Relaxed structures: HfZrTi2O8

Biaxial strain was applied to HfZrTi2O8 in the (001) plane. Positive strain is tensile. Indices refer to the conventional cell of the ordered crystal (Pm). The atoms and the rest of the lattice relaxed, so that the only stress is the imposed one.

HfZrTi2O8 (Pm), -1% biaxial strain in the (001) plane, relaxed in PBE (VASP):
{"group": "Pm", "cell": {"a": 4.699, "b": 3.098, "c": 9.629, "beta": 90.05}, "sites": [["Hf", "1b", 0.003, 0.5, 0.8661], ["O", "1a", 0.185, 0, 0.2919], ["O", "1a", 0.2101, 0, 0.7672], ["O", "1a", 0.7974, 0, 0.9657], ["O", "1a", 0.7998, 0, 0.4758], ["O", "1b", 0.294, 0.5, 0.031], ["O", "1b", 0.3007, 0.5, 0.5256], ["O", "1b", 0.6868, 0.5, 0.7099], ["O", "1b", 0.711, 0.5, 0.2331], ["Ti", "1a", 0.5042, 0, 0.6174], ["Ti", "1b", 0.0046, 0.5, 0.3841], ["Zr", "1a", 0.5035, 0, 0.1321]]}

HfZrTi2O8 (Pm), +1% biaxial strain in the (001) plane, relaxed in PBE (VASP):
{"group": "Pm", "cell": {"a": 4.794, "b": 3.161, "c": 9.402, "beta": 90.07}, "sites": [["Hf", "1b", 0.0056, 0.5, 0.866], ["O", "1a", 0.1754, 0, 0.2889], ["O", "1a", 0.2026, 0, 0.7649], ["O", "1a", 0.8023, 0, 0.4793], ["O", "1a", 0.8062, 0, 0.9681], ["O", "1b", 0.3023, 0.5, 0.0289], ["O", "1b", 0.3033, 0.5, 0.5223], ["O", "1b", 0.6778, 0.5, 0.713], ["O", "1b", 0.7033, 0.5, 0.2353], ["Ti", "1a", 0.5074, 0, 0.6176], ["Ti", "1b", 0.0076, 0.5, 0.3837], ["Zr", "1a", 0.5061, 0, 0.132]]}

HfZrTi2O8 (Pm), +2% biaxial strain in the (001) plane, relaxed in PBE (VASP):
{"group": "Pm", "cell": {"a": 4.841, "b": 3.192, "c": 9.293, "beta": 90.08}, "sites": [["Hf", "1b", 0.0071, 0.5, 0.866], ["O", "1a", 0.1717, 0, 0.2878], ["O", "1a", 0.2, 0, 0.7644], ["O", "1a", 0.8021, 0, 0.4805], ["O", "1a", 0.8091, 0, 0.9689], ["O", "1b", 0.3033, 0.5, 0.521], ["O", "1b", 0.305, 0.5, 0.0283], ["O", "1b", 0.6744, 0.5, 0.7141], ["O", "1b", 0.7006, 0.5, 0.2358], ["Ti", "1a", 0.5094, 0, 0.618], ["Ti", "1b", 0.0096, 0.5, 0.3832], ["Zr", "1a", 0.5077, 0, 0.1319]]}

HfZrTi2O8 (Pm), +2% biaxial strain in the (001) plane, other dimensions held, relaxed in PBE (VASP):
{"group": "Pm", "cell": {"a": 4.841, "b": 3.192, "c": 9.514, "beta": 90.06}, "sites": [["Hf", "1b", 0.0103, 0.5, 0.8668], ["O", "1a", 0.1715, 0, 0.2903], ["O", "1a", 0.1994, 0, 0.7664], ["O", "1a", 0.7976, 0, 0.4801], ["O", "1a", 0.8058, 0, 0.9675], ["O", "1b", 0.299, 0.5, 0.5217], ["O", "1b", 0.3015, 0.5, 0.0293], ["O", "1b", 0.6753, 0.5, 0.7121], ["O", "1b", 0.6991, 0.5, 0.2337], ["Ti", "1a", 0.5144, 0, 0.6178], ["Ti", "1b", 0.0148, 0.5, 0.3837], ["Zr", "1a", 0.5113, 0, 0.1306]]}
